Orthorhombic InAlGaN3 from first principles

This crystal was derived from InGa2P3 (Imm2; itself made from GaP by substitution) by replacing P by N, then making a 1 + 1 superlattice of Ga and Al (001) planes.

How was it computed?
PBE: plane-wave DFT (VASP), gave the structure
G0W0@PBE: many-body GW (VASP), at the PBE geometry
PET-MAD-S 1.6: machine-learned potential, relaxed for itself

Computing times, on virtual CPUs of a shared server
Method | k-points | One run
PBE (VASP) | 7×5×3 | not given
r2SCAN+rVV10 (VASP) | 7×5×3 | not given
HSE06@PBE (GPAW) | 4×3×2 | 4.1 min on 2 CPUs
G0W0@PBE (VASP) | 3×2×1 | not given
PET-MAD-S 1.6 | n/a | under 1 s on 1 CPU
One run is the wall time to compute the 12-atom cell from scratch, at fixed geometry with those k-points, plus any analysis of its bands, orbitals and charges, which differs between methods.

The G0W0@PBE gap is rough, as its k-mesh is coarse.

Where are the atoms?
The crystal is orthorhombic (Pmm2). Its primitive cell in POSCAR format:
InAlGaN3
1.0
0 3.2792 0
0 0 4.6683
9.8989 0 0
N Al Ga In
6 2 2 2
Direct
0 0.2616 0.1843
0.5 0.7809 0.6775
0 0.1996 0.5
0.5 0.7069 0
0 0.2616 0.8157
0.5 0.7809 0.3225
0 0.0007 0.6676
0 0.0007 0.3324
0.5 0.5013 0.1722
0.5 0.5013 0.8278
0 0.004 0
0.5 0.5008 0.5

Al has 4 N at 1.90 to 1.94 Å; In has 4 N at 2.15 to 2.19 Å; Ga has 4 N at 1.96 to 1.99 Å.

What is known of its stability?
At 0 K, PBE finds no imaginary vibration at the zone centre.

What does the calculation predict?
Band gap (eV): PBE gives 1.02, G0W0@PBE gives 1.85
Formation energy (eV/atom): PBE gives −0.553, PET-MAD-S 1.6 gives −0.777
Volume per atom (Å³): PBE gives 12.63, PET-MAD-S 1.6 gives 12.28
Bulk modulus (GPa): PBE gives 159, PET-MAD-S 1.6 gives 179
Harmonic-mean electron mass (m_e): PBE gives 0.151
Harmonic-mean hole mass (m_e): PBE gives 0.48

In PBE the gap is direct in this ordered cell; the valence edge is mainly N p.